Relaxed structures: Ag11CuSn3Sb

One point defect at a time was put into Ag11CuSn3Sb: Ag vacancy (site 6 of 6); Sb-on-Sn antisite (next to 11 Ag and 1 Cu); Ag interstitial. The perfect cell has 32 atoms. Its lattice was held, and the atoms relaxed.

Ag11CuSn3Sb (Pmm2), relaxed in r2SCAN+D3(BJ)-ATM:
{"group": "Pmm2", "cell": {"a": 4.761, "b": 11.818, "c": 5.209}, "sites": [["Ag", "1d", 0.5, 0.5, 0.3339], ["Ag", "2g", 0, 0.1225, 0.1539], ["Ag", "2g", 0, 0.2522, 0.6745], ["Ag", "2g", 0, 0.3732, 0.169], ["Ag", "2h", 0.5, 0.1222, 0.8413], ["Ag", "2h", 0.5, 0.3749, 0.8442], ["Cu", "1c", 0.5, 0, 0.3187], ["Sb", "1a", 0, 0, 0.6421], ["Sn", "1b", 0, 0.5, 0.6724], ["Sn", "2h", 0.5, 0.2427, 0.3335]]}

A neutral Ag vacancy (site 6 of 6) in Ag11CuSn3Sb (Pmm2), 32-atom cell, relaxed in r2SCAN:
{"group": "Amm2", "cell": {"a": 11.871, "b": 9.566, "c": 10.478}, "sites": [["Ag", "2b", 0.5, 0, 0.0825], ["Ag", "4c", 0.1229, 0, 0.8294], ["Ag", "4c", 0.123, 0, 0.3308], ["Ag", "4c", 0.3759, 0, 0.3289], ["Ag", "4c", 0.3792, 0, 0.8228], ["Ag", "8f", 0.1231, 0.2499, 0.6741], ["Ag", "8f", 0.2539, 0.25, 0.9116], ["Ag", "8f", 0.3756, 0.2475, 0.6633], ["Cu", "2a", 0, 0, 0.0933], ["Cu", "2a", 0, 0, 0.5914], ["Sb", "4d", 0, 0.2498, 0.4315], ["Sn", "4c", 0.2426, 0, 0.0825], ["Sn", "4c", 0.2462, 0, 0.5845], ["Sn", "4e", 0.5, 0.2467, 0.4161]]}

A neutral Ag vacancy (site 6 of 6) in Ag11CuSn3Sb (Pmm2), 32-atom cell, relaxed in PBEsol:
{"group": "Amm2", "cell": {"a": 11.705, "b": 9.473, "c": 10.355}, "sites": [["Ag", "2b", 0.5, 0, 0.0829], ["Ag", "4c", 0.1227, 0, 0.331], ["Ag", "4c", 0.1227, 0, 0.8294], ["Ag", "4c", 0.3755, 0, 0.3281], ["Ag", "4c", 0.3788, 0, 0.8247], ["Ag", "8f", 0.1232, 0.2497, 0.6731], ["Ag", "8f", 0.2529, 0.2498, 0.4115], ["Ag", "8f", 0.3756, 0.2475, 0.6644], ["Cu", "2a", 0, 0, 0.0938], ["Cu", "2a", 0, 0, 0.5919], ["Sb", "4d", 0, 0.2497, 0.4307], ["Sn", "4c", 0.2435, 0, 0.0809], ["Sn", "4c", 0.2484, 0, 0.5833], ["Sn", "4e", 0.5, 0.2455, 0.4179]]}

A neutral Ag vacancy (site 6 of 6) in Ag11CuSn3Sb (Pmm2), 32-atom cell, relaxed in r2SCAN+D3(BJ)-ATM:
{"group": "Amm2", "cell": {"a": 11.818, "b": 9.522, "c": 10.417}, "sites": [["Ag", "2b", 0.5, 0, 0.0826], ["Ag", "4c", 0.1229, 0, 0.8295], ["Ag", "4c", 0.1229, 0, 0.3308], ["Ag", "4c", 0.3758, 0, 0.3294], ["Ag", "4c", 0.3793, 0, 0.8232], ["Ag", "8f", 0.1231, 0.2499, 0.6736], ["Ag", "8f", 0.2536, 0.2499, 0.9119], ["Ag", "8f", 0.3758, 0.2472, 0.6635], ["Cu", "2a", 0, 0, 0.0924], ["Cu", "2a", 0, 0, 0.5906], ["Sb", "4d", 0, 0.2498, 0.4309], ["Sn", "4c", 0.243, 0, 0.0826], ["Sn", "4c", 0.2468, 0, 0.5845], ["Sn", "4e", 0.5, 0.2463, 0.4165]]}

A neutral Sb-on-Sn antisite (next to 11 Ag and 1 Cu) in Ag11CuSn3Sb (Pmm2), 32-atom cell, relaxed in r2SCAN:
32
Lattice="-4.7828 0 5.2391 4.7828 0 5.2391 0 11.8706 0" pbc="T T T"
Ag -0.011 3.005 1.688
Sn 0.002 5.937 1.706
Ag 0.003 8.868 1.71
Sb 0.004 11.864 1.875
Sb 2.391 2.838 3.519
Sn -2.391 2.883 3.486
Ag -2.391 5.959 3.475
Ag 2.391 5.965 3.471
Sn -2.391 8.989 3.497
Sn 2.391 9.01 3.491
Cu -2.391 11.857 3.576
Cu 2.391 11.851 3.589
Ag -0.01 4.442 4.349
Ag -0.029 1.439 4.45
Ag 0.003 7.444 4.354
Ag 0.002 10.409 4.443
Ag -2.391 4.464 6.02
Ag -2.391 7.43 6.049
Ag 2.391 7.423 6.05
Ag 2.391 1.434 6.106
Ag -2.391 1.453 6.058
Ag 2.391 4.468 6.051
Ag -2.391 10.421 6.068
Ag 2.391 10.41 6.084
Ag 0.011 3.005 6.927
Sn -0.002 5.937 6.945
Ag -0.003 8.868 6.949
Sb -0.004 11.864 7.114
Ag 0.01 4.442 9.588
Ag -0.003 7.444 9.593
Ag 0.029 1.439 9.689
Ag -0.002 10.409 9.682

A neutral Sb-on-Sn antisite (next to 11 Ag and 1 Cu) in Ag11CuSn3Sb (Pmm2), 32-atom cell, relaxed in PBEsol:
32
Lattice="-4.7367 0 5.1777 4.7367 0 5.1777 0 11.7053 0" pbc="T T T"
Ag -0.011 2.956 1.664
Sn 0.002 5.855 1.696
Ag 0.003 8.754 1.687
Sb 0.005 11.703 1.86
Sn -2.368 2.847 3.428
Sb 2.368 2.81 3.445
Ag -2.368 5.869 3.44
Ag 2.368 5.872 3.441
Sn -2.368 8.861 3.444
Sn 2.368 8.872 3.44
Cu -2.368 11.695 3.546
Cu 2.368 11.69 3.561
Ag -0.007 4.375 4.297
Ag 0.002 7.339 4.305
Ag -0.022 1.424 4.391
Ag 0.003 10.265 4.389
Ag -2.368 1.431 5.988
Ag 2.368 1.417 6.025
Ag -2.368 4.397 5.955
Ag 2.368 4.401 5.98
Ag -2.368 7.325 5.982
Ag 2.368 7.32 5.984
Ag -2.368 10.278 6.005
Ag 2.368 10.271 6.02
Ag 0.011 2.956 6.842
Sn -0.002 5.855 6.874
Ag -0.003 8.754 6.865
Sb -0.005 11.703 7.038
Ag 0.007 4.375 9.475
Ag -0.002 7.339 9.483
Ag 0.022 1.424 9.569
Ag -0.003 10.265 9.567

A neutral Sb-on-Sn antisite (next to 11 Ag and 1 Cu) in Ag11CuSn3Sb (Pmm2), 32-atom cell, relaxed in r2SCAN+D3(BJ)-ATM:
32
Lattice="-4.761 0 5.2086 4.761 0 5.2086 0 11.8184 0" pbc="T T T"
Ag -0.011 2.991 1.681
Sn 0.003 5.911 1.695
Ag 0.003 8.831 1.703
Sb 0.004 11.813 1.864
Ag 2.38 5.937 3.45
Sb 2.38 2.827 3.496
Sn -2.38 2.871 3.466
Ag -2.38 5.931 3.453
Sn -2.38 8.95 3.477
Sn 2.38 8.968 3.472
Cu -2.38 11.806 3.548
Cu 2.38 11.797 3.56
Ag -0.01 4.422 4.322
Ag 0.003 7.41 4.328
Ag -0.027 1.434 4.422
Ag 0.002 10.363 4.416
Ag -2.38 1.445 6.024
Ag -2.38 4.444 5.988
Ag 2.38 4.448 6.018
Ag -2.38 7.398 6.016
Ag 2.38 7.391 6.017
Ag -2.38 10.375 6.036
Ag 2.38 1.427 6.071
Ag 2.38 10.366 6.051
Ag 0.011 2.991 6.89
Sn -0.003 5.911 6.904
Ag -0.003 8.831 6.912
Sb -0.004 11.813 7.072
Ag 0.01 4.422 9.531
Ag -0.003 7.41 9.537
Ag 0.027 1.434 9.631
Ag -0.002 10.363 9.625

A neutral Ag interstitial in Ag11CuSn3Sb (Pmm2), 32-atom cell, relaxed in r2SCAN:
33
Lattice="-4.7828 0 5.2391 4.7828 0 5.2391 0 11.8706 0" pbc="T T T"
Ag -0.15 8.769 1.587
Ag 0.137 2.991 1.745
Sn 0.141 5.914 1.768
Sb -0.145 11.864 1.939
Cu -2.704 0.494 3.036
Sn -2.32 8.848 3.438
Sn -2.264 3.044 3.503
Sn 2.523 3.034 3.465
Ag -2.256 5.913 3.494
Ag 2.542 5.927 3.512
Ag 2.55 0.134 3.595
Sn 2.977 8.782 3.594
Cu 0.784 9.969 3.809
Ag 0.121 7.399 4.248
Ag 0.132 1.66 4.407
Ag 0.147 4.5 4.428
Ag -1.278 11.115 4.61
Ag -2.344 1.494 6.047
Ag 2.49 1.659 5.982
Ag 2.362 7.397 6.044
Ag 2.444 10.462 5.966
Ag -2.26 4.461 6.075
Ag 2.534 4.521 6.091
Ag -2.251 7.4 6.089
Ag 0.042 9.079 6.486
Ag -2.653 10.217 6.664
Sb -0.007 0.024 6.943
Ag 0.128 3.044 6.979
Sn 0.103 6.006 6.981
Ag 0.111 1.568 9.692
Ag 0.123 4.422 9.652
Ag 0.256 7.277 9.697
Ag 0.377 10.54 9.669

A neutral Ag interstitial in Ag11CuSn3Sb (Pmm2), 32-atom cell, relaxed in PBEsol:
33
Lattice="-4.7367 0 5.1777 4.7367 0 5.1777 0 11.7053 0" pbc="T T T"
Ag -0.131 8.644 1.589
Ag 0.13 2.948 1.71
Sn 0.134 5.826 1.75
Sb -0.141 0.017 1.938
Cu -2.673 0.42 3.055
Sn -2.25 2.992 3.442
Sn 2.486 2.985 3.407
Ag -2.238 5.839 3.44
Sn -2.329 8.754 3.363
Ag 2.516 5.841 3.46
Sn 2.998 8.651 3.495
Ag 2.509 0.136 3.568
Cu 0.828 9.795 3.793
Ag 0.105 7.29 4.2
Ag 0.121 1.645 4.361
Ag 0.135 4.441 4.365
Ag -1.193 10.928 4.581
Ag 2.447 1.619 5.943
Ag 2.355 7.305 5.941
Ag 2.445 10.318 5.915
Ag -2.334 1.449 5.963
Ag -2.245 4.409 5.99
Ag 2.5 4.455 6.008
Ag -2.23 7.322 6.012
Ag 0.059 8.966 6.407
Ag -2.64 10.118 6.58
Sb -0.013 0.047 6.897
Ag 0.105 3.007 6.888
Sn 0.105 5.939 6.896
Ag 0.119 4.361 9.522
Ag 0.088 1.549 9.574
Ag 0.259 7.168 9.597
Ag 0.341 10.398 9.585

A neutral Ag interstitial in Ag11CuSn3Sb (Pmm2), 32-atom cell, relaxed in r2SCAN+D3(BJ)-ATM:
33
Lattice="-4.761 0 5.2086 4.761 0 5.2086 0 11.8184 0" pbc="T T T"
Ag -0.145 8.731 1.577
Ag 0.135 2.981 1.734
Sn 0.139 5.889 1.754
Sb -0.141 -0.001 1.924
Cu -2.687 0.48 3.029
Sn 2.508 3.019 3.443
Sn -2.311 8.816 3.412
Sn -2.256 3.029 3.48
Ag -2.243 5.89 3.467
Ag 2.528 5.9 3.484
Ag 2.534 0.134 3.576
Sn 2.963 8.739 3.569
Cu 0.785 9.922 3.79
Ag 0.119 7.371 4.228
Ag 0.128 1.653 4.381
Ag 0.143 4.481 4.397
Ag -1.257 11.06 4.588
Ag 2.433 10.416 5.938
Ag -2.336 1.484 6.014
Ag 2.476 1.649 5.954
Ag -2.251 4.444 6.037
Ag 2.358 7.361 6.006
Ag 2.519 4.498 6.054
Ag -2.241 7.374 6.053
Ag 0.051 9.035 6.473
Ag -2.641 10.177 6.622
Sb -0.007 0.027 6.91
Ag 0.122 3.03 6.94
Sn 0.102 5.979 6.937
Ag 0.107 1.562 9.635
Ag 0.122 4.406 9.589
Ag 0.258 7.248 9.633
Ag 0.366 10.491 9.613
